Computed properties of Na2CdOTe (P4/mmm)

The starting structure is a calculated one from the Alexandria database (agm001663938).

We optimised the atoms and lattice with plane-wave r2SCAN in VASP, keeping the symmetry. We then ran evGW0@r2SCAN (VASP) on the result. For comparison we relaxed it with PBEsol (VASP) and the machine-learned potential SevenNet-0.

Computing times, on virtual CPUs of a shared Intel Xeon server
Method | k-points | One run
r2SCAN (VASP) | 5×5×6 | 1.8 min on 1 CPU
PBEsol (VASP) | 5×5×6 | 20 s on 1 CPU
r2SCAN+D3(BJ) (VASP) | 5×5×6 | 2.2 min on 1 CPU
HSE06 (VASP) | 3×3×3 | 92 s on 1 CPU
G0W0@r2SCAN (VASP) | 4×4×4 | 31 min on 16 CPUs
evGW0@r2SCAN (VASP) | 4×4×4 | 29 min on 16 CPUs
SevenNet-0 | n/a | under 1 s on 1 CPU
One run is the wall time to compute the 5-atom cell from scratch, at fixed geometry with those k-points, plus any analysis of its bands, orbitals and charges, which differs between methods.

The evGW0@r2SCAN gap is rough, as its basis and k-mesh aren't fully converged. Spin-orbit coupling is left out of the properties listed below, though the crystal holds Te. Optical values are for the mean permittivity over polarisations, from direct transitions, broadened by 0.1 eV or more, and lack excitons, local fields and phonons. They have a k-mesh of their own (14×14×16), which can leave them a few per cent off. For evGW0@r2SCAN they come from the transitions of r2SCAN, all moved by the difference between the direct gaps, which can jump by a few tenths of an eV where that gap changes its k-point or its bands. The onset of absorption is not the band gap. In tests on known crystals, it was typically 23% too low in PBEsol and 8% too low in r2SCAN. In tests on transparent crystals, the index at 589 nm was typically 11% too high in PBEsol and 6% too high in r2SCAN. In tests on known crystals, the index and extinction at 193 nm were typically 0.1 off, and at times 0.6. A method whose gap is too narrow can find absorption in a crystal that is really transparent at that wavelength.

Property | r2SCAN | evGW0@r2SCAN | PBEsol | SevenNet-0
Band gap (eV) | 0.13 | 0.53 | 0.00 | n/a
Formation energy (eV/atom) | −1.159 | n/a | −0.970 | −0.962
Volume per atom (Å³) | 19.35 | n/a | 19.21 | 20.11
Onset of strong absorption (10 per μm), in eV | 2.01 | 2.22 | n/a | n/a
Reflectance at 589 nm (%) | 23.3 | 22.8 | 26.8 | n/a
Refractive index at 589 nm | 2.77 | 2.75 | 2.96 | n/a
Extinction coefficient at 193 nm | 1.58 | 1.64 | 1.47 | n/a
Bulk modulus (GPa) | n/a | n/a | 52 | 49
Shear modulus (GPa) | n/a | n/a | 29 | 21
Debye temperature from elasticity (K) | n/a | n/a | 292 | 252

The r2SCAN gap is so narrow that the bands may be crossed or inverted.

At 0 K, PBEsol finds no imaginary vibration at the zone centre, though vdW-DF2 in the program VASP finds a vibration that is very soft or unstable.

The crystal is tetragonal (P4/mmm). Its primitive cell in fractional coordinates:
a, b, c = 4.642, 4.642, 4.491 Å; α, β, γ = 90°, 90°, 90°
O 0 0 0.5
Na 0 0.5 0.5
Na 0.5 0 0.5
Cd 0 0 0
Te 0.5 0.5 0

Na has 2 O at 2.32 and 4 Te at 3.23 Å; Cd has 2 O at 2.25 and 4 Te at 3.28 Å.